Relaxed structures: AlBN2

Hydrostatic pressure was applied to AlBN2. The atoms and the lattice relaxed at each pressure.

AlBN2 (Pmc21), relaxed in WC (GPAW):
{"group": "Pmc2_1", "cell": {"a": 2.82, "b": 5.021, "c": 4.56}, "sites": [["Al", "2b", 0.5, 0.1782, 0.9924], ["B", "2a", 0, 0.3501, 0.5034], ["N", "2a", 0, 0.3751, 0.847], ["N", "2b", 0.5, 0.1913, 0.4071]]}

AlBN2 (Pmc21), at 2 GPa, relaxed in r2SCAN (VASP):
{"group": "Pmc2_1", "cell": {"a": 2.817, "b": 4.993, "c": 4.544}, "sites": [["Al", "2b", 0.5, 0.1782, 0.9925], ["B", "2a", 0, 0.3497, 0.5036], ["N", "2a", 0, 0.3726, 0.8489], ["N", "2b", 0.5, 0.1895, 0.405]]}

AlBN2 (Pmc21), at 2 GPa, relaxed in PBEsol (Quantum ESPRESSO):
{"group": "Pmc2_1", "cell": {"a": 2.809, "b": 5.005, "c": 4.548}, "sites": [["Al", "2b", 0.5, 0.1781, 0.9927], ["B", "2a", 0, 0.3495, 0.5032], ["N", "2a", 0, 0.3748, 0.8472], ["N", "2b", 0.5, 0.1909, 0.4069]]}

AlBN2 (Pmc21), at 2 GPa, relaxed in WC (GPAW):
{"group": "Pmc2_1", "cell": {"a": 2.812, "b": 5.011, "c": 4.549}, "sites": [["Al", "2b", 0.5, 0.1781, 0.9925], ["B", "2a", 0, 0.3498, 0.5033], ["N", "2a", 0, 0.3752, 0.847], ["N", "2b", 0.5, 0.1912, 0.4072]]}

AlBN2 (Pmc21), at 2 GPa, relaxed in LDA (SIESTA):
{"group": "Pmc2_1", "cell": {"a": 2.789, "b": 4.959, "c": 4.528}, "sites": [["Al", "2b", 0.5, 0.1782, 0.9936], ["B", "2a", 0, 0.3483, 0.5029], ["N", "2a", 0, 0.3731, 0.8478], ["N", "2b", 0.5, 0.1904, 0.4057]]}

AlBN2 (Pmc21), at 4 GPa, relaxed in r2SCAN (VASP):
{"group": "Pmc2_1", "cell": {"a": 2.809, "b": 4.982, "c": 4.533}, "sites": [["Al", "2b", 0.5, 0.1782, 0.9925], ["B", "2a", 0, 0.3494, 0.5036], ["N", "2a", 0, 0.3727, 0.8488], ["N", "2b", 0.5, 0.1894, 0.4052]]}

AlBN2 (Pmc21), at 4 GPa, relaxed in PBEsol (Quantum ESPRESSO):
{"group": "Pmc2_1", "cell": {"a": 2.801, "b": 4.994, "c": 4.538}, "sites": [["Al", "2b", 0.5, 0.1781, 0.9927], ["B", "2a", 0, 0.3492, 0.5031], ["N", "2a", 0, 0.3749, 0.8472], ["N", "2b", 0.5, 0.1908, 0.407]]}

AlBN2 (Pmc21), at 4 GPa, relaxed in WC (GPAW):
{"group": "Pmc2_1", "cell": {"a": 2.804, "b": 5.0, "c": 4.539}, "sites": [["Al", "2b", 0.5, 0.1781, 0.9925], ["B", "2a", 0, 0.3496, 0.5032], ["N", "2a", 0, 0.3754, 0.8469], ["N", "2b", 0.5, 0.1911, 0.4073]]}

AlBN2 (Pmc21), at 4 GPa, relaxed in LDA (SIESTA):
{"group": "Pmc2_1", "cell": {"a": 2.781, "b": 4.949, "c": 4.518}, "sites": [["Al", "2b", 0.5, 0.1782, 0.9936], ["B", "2a", 0, 0.3481, 0.5029], ["N", "2a", 0, 0.3732, 0.8478], ["N", "2b", 0.5, 0.1903, 0.4058]]}

AlBN2 (Pmc21), at 6 GPa, relaxed in r2SCAN (VASP):
{"group": "Pmc2_1", "cell": {"a": 2.802, "b": 4.973, "c": 4.523}, "sites": [["Al", "2b", 0.5, 0.1781, 0.9925], ["B", "2a", 0, 0.3493, 0.5035], ["N", "2a", 0, 0.3729, 0.8488], ["N", "2b", 0.5, 0.1894, 0.4053]]}

AlBN2 (Pmc21), at 6 GPa, relaxed in PBEsol (Quantum ESPRESSO):
{"group": "Pmc2_1", "cell": {"a": 2.793, "b": 4.984, "c": 4.528}, "sites": [["Al", "2b", 0.5, 0.178, 0.9927], ["B", "2a", 0, 0.349, 0.5031], ["N", "2a", 0, 0.375, 0.8471], ["N", "2b", 0.5, 0.1907, 0.4071]]}

AlBN2 (Pmc21), at 6 GPa, relaxed in WC (GPAW):
{"group": "Pmc2_1", "cell": {"a": 2.796, "b": 4.99, "c": 4.529}, "sites": [["Al", "2b", 0.5, 0.178, 0.9925], ["B", "2a", 0, 0.3494, 0.5032], ["N", "2a", 0, 0.3755, 0.8469], ["N", "2b", 0.5, 0.191, 0.4075]]}

AlBN2 (Pmc21), at 6 GPa, relaxed in LDA (SIESTA):
{"group": "Pmc2_1", "cell": {"a": 2.774, "b": 4.939, "c": 4.508}, "sites": [["Al", "2b", 0.5, 0.1781, 0.9936], ["B", "2a", 0, 0.3479, 0.5028], ["N", "2a", 0, 0.3733, 0.8477], ["N", "2b", 0.5, 0.1902, 0.4059]]}
